Relaxed structures: Pd5Al2

Films of Pd5Al2 with (001) faces were cut to different thicknesses. Each has the bulk's composition, and bare surfaces. The in-plane lattice was held at the bulk's, and all atoms relaxed.

The (001) surface of Pd5Al2 (C2/c), 3.6 Å film, relaxed in r2SCAN:
7
Lattice="4.5429 0 0 -2.2714 6.2752 0 0 0 15.8529" pbc="T T F"
Pd 1.232 1.348 6.471
Al -1.04 5.258 7.066
Pd 3.503 2.808 7.627
Pd 3.503 0.216 7.926
Pd 1.232 3.9 8.226
Al 1.232 1.45 8.787
Pd -1.04 5.36 9.382

The (001) surface of Pd5Al2 (C2/c), 3.6 Å film, relaxed in PBEsol:
7
Lattice="4.5256 -0.0001 0 -2.2629 6.2147 0 0 0 15.8529" pbc="T T F"
Pd 1.227 1.417 6.529
Al -1.036 5.236 7.011
Pd 3.49 2.789 7.637
Pd 3.49 0.214 7.926
Pd 1.227 3.855 8.216
Al 1.227 1.408 8.842
Pd -1.036 5.227 9.324

The (001) surface of Pd5Al2 (C2/c), 7.1 Å film, relaxed in r2SCAN:
14
Lattice="4.5429 0 0 -2.2714 6.2752 0 0 0 19.4156" pbc="T T F"
Pd 0.974 1.435 6.722
Al -1.151 5.306 7.114
Pd 3.214 2.889 7.27
Pd 3.314 0.182 7.852
Pd 0.94 3.823 8.342
Al 1.303 1.365 9.091
Pd -1.331 5.014 9.511
Pd 3.603 2.127 9.905
Al 0.969 5.776 10.324
Pd 1.331 3.318 11.073
Pd 1.228 0.684 11.564
Pd -0.943 4.252 12.146
Al 3.423 1.835 12.301
Pd 1.298 5.706 12.694

The (001) surface of Pd5Al2 (C2/c), 7.1 Å film, relaxed in PBEsol:
14
Lattice="4.5256 -0.0001 0 -2.2629 6.2147 0 0 0 19.4156" pbc="T T F"
Pd 0.957 1.477 6.742
Al -1.15 5.288 7.092
Pd 3.186 2.877 7.321
Pd 3.304 0.21 7.848
Pd 0.915 3.811 8.349
Al 1.314 1.372 9.102
Pd -1.348 4.964 9.486
Pd 3.61 2.109 9.93
Al 0.948 5.7 10.313
Pd 1.348 3.262 11.067
Pd 1.221 0.648 11.568
Pd -0.923 4.196 12.095
Al 3.413 1.784 12.324
Pd 1.306 5.595 12.673

The (001) surface of Pd5Al2 (C2/c), 10.7 Å film, relaxed in r2SCAN:
21
Lattice="4.5429 0 0 -2.2714 6.2752 0 0 0 22.9794" pbc="T T F"
Pd 1.168 1.474 6.665
Al -1.104 5.354 7.118
Pd 3.439 2.902 7.362
Pd 3.439 0.288 7.874
Pd 1.168 3.954 8.105
Al 1.167 1.459 9.036
Pd -1.104 4.953 9.508
Pd 3.439 2.044 10.126
Al 1.168 5.845 10.336
Pd 1.167 3.423 10.814
Pd 1.168 0.65 11.49
Pd -1.104 4.151 12.165
Al 3.439 1.73 12.643
Pd 1.167 5.53 12.853
Pd 1.168 2.622 13.471
Al -1.104 6.116 13.943
Pd -1.103 3.621 14.874
Pd 3.44 1.011 15.106
Pd 1.168 4.672 15.616
Al 1.168 2.22 15.861
Pd -1.103 6.1 16.314

The (001) surface of Pd5Al2 (C2/c), 10.7 Å film, relaxed in PBEsol:
21
Lattice="4.5256 -0.0001 0 -2.2629 6.2147 0 0 0 22.9794" pbc="T T F"
Pd 1.163 1.528 6.691
Al -1.1 5.344 7.115
Pd 3.426 2.906 7.401
Pd 3.426 0.323 7.867
Pd 1.163 3.948 8.13
Al 1.163 1.467 9.052
Pd -1.1 4.891 9.509
Pd 3.426 2.037 10.144
Al 1.163 5.787 10.322
Pd 1.163 3.388 10.831
Pd 1.163 0.643 11.489
Pd -1.099 4.113 12.148
Al 3.426 1.713 12.657
Pd 1.163 5.464 12.835
Pd 1.163 2.61 13.47
Al -1.099 6.034 13.927
Pd -1.099 3.554 14.85
Pd 3.426 0.964 15.112
Pd 1.163 4.596 15.579
Al 1.164 2.158 15.864
Pd -1.099 5.974 16.288
